Triclinic In5SnAsP2Te from first principles

This crystal was modelled from In5SnSb3Te (P1) by replacing 33.3% of the Sb by As in an ordered pattern, then replacing Sb by P.

Structure relaxed by r2SCAN in the program VASP. Also run on that structure: the hybrid HSE06 (VASP). Relaxed separately: PBEsol (VASP).

Computing times, on virtual CPUs of a shared Intel Xeon server
Method | k-points | One run
r2SCAN (VASP) | 5×4×4 | not given
r2SCAN (GPAW) | 5×4×4 | 7.8 min on 8 CPUs
PBEsol (VASP) | 5×4×4 | not given
HSE06 (VASP) | 3×2×2 | not given
One run is the wall time to compute the 10-atom cell from scratch, at fixed geometry with those k-points, plus any analysis of its bands, orbitals and charges, which differs between methods. Semilocal runs correct the energies, forces and stresses of HSE06 (VASP) for a coarse k-mesh, and a single run's time leaves them out.

Spin-orbit coupling is left out of the properties listed below, though the crystal holds Te. The formation energy's elemental references include orthorhombic P. The HSE06 k-mesh is coarse, which can put its gap about 0.1 eV off.

data_In5SnAsP2Te
_symmetry_space_group_name_H-M 'P1'
_symmetry_Int_Tables_number 1
_cell_length_a 6.235
_cell_length_b 7.587
_cell_length_c 7.649
_cell_angle_alpha 80.86
_cell_angle_beta 66.09
_cell_angle_gamma 65.76
loop_
_atom_site_label
_atom_site_fract_x
_atom_site_fract_y
_atom_site_fract_z
In1 0.998 0.9895 0.0239
In2 0.5803 0.2114 0.5702
In3 0.2176 0.3917 0.2
In4 0.7528 0.5783 0.8088
In5 0.4362 0.7888 0.3636
Sn1 0.1463 0.2975 0.8979
As1 0.7564 0.4939 0.4832
P1 0.3364 0.6929 0.1062
P2 0.5519 0.0883 0.2895
Te1 0.9507 0.8874 0.6877

Method | Band gap (eV) | Formation energy (eV/atom) | Volume per atom (Å³) | Harmonic-mean electron mass (m_e)
r2SCAN | 0.32 | −0.292 | 30.16 | 0.028
HSE06 | 0.60 | n/a | n/a | n/a
PBEsol | 0.00 | −0.135 | 29.74 | n/a

In r2SCAN the gap is direct.

At 0 K, the machine-learned potential MACE-MPA-0 finds no imaginary vibration in a supercell of 80 atoms.